ZnGeNAs (P3m1)

The starting structure is that of GaN (P6_3mc), with Ga replaced by equal parts of Zn and Ge and half of the N replaced by As in one ordered arrangement.

VASP relaxed the cell in PBE, with PBE PAW potentials (N, Zn, Ge_d, As), a 520 eV cutoff, Gaussian smearing of 0.1 eV. That geometry also served for r2SCAN (VASP). A copy was also relaxed with the machine-learned potential MACE-MPA-0.

Computing times, on virtual CPUs of a shared server
Method | k-points | One run
PBE (VASP) | 12×12×6 | 94 s on 1 CPU
r2SCAN (VASP) | 12×12×6 | 11 min on 1 CPU
MACE-MPA-0 | n/a | under 1 s on 1 CPU
One run is the wall time to compute the 4-atom cell from scratch, at fixed geometry with those k-points, plus any analysis of its bands, orbitals and charges, which differs between methods.

The crystal is trigonal (P3m1). Its primitive cell in JSON:
{"lattice_angstrom": [[1.8158, 3.1451, 0.0], [1.8158, -3.1451, 0.0], [0.0, 0.0, -6.1549]], "species": ["N", "Zn", "Ge", "As"], "fractional": [[0.6667, 0.3333, 0.631], [0.0, 0.0, 0.5561], [0.6667, 0.3333, 0.9326], [0.0, 0.0, 0.1303]]}

Zn has 1 As at 2.62 and 3 N at 2.15 Å; Ge has 3 As at 2.42 and 1 N at 1.86 Å.

At 0 K, MACE-MPA-0 finds no imaginary vibration in a supercell of 32 atoms. In PBE it is unstable against its elements.

Band gap (eV): PBE gives 0.00, r2SCAN gives 0.36
Formation energy (eV/atom): PBE gives 0.063, MACE-MPA-0 gives −0.009
Volume per atom (Å³): PBE gives 17.58, MACE-MPA-0 gives 18.01
Bulk modulus (GPa): MACE-MPA-0 gives 93
Harmonic-mean electron mass (m_e): r2SCAN gives 0.086
Harmonic-mean hole mass (m_e): r2SCAN gives 0.15

It has no band gap in PBE.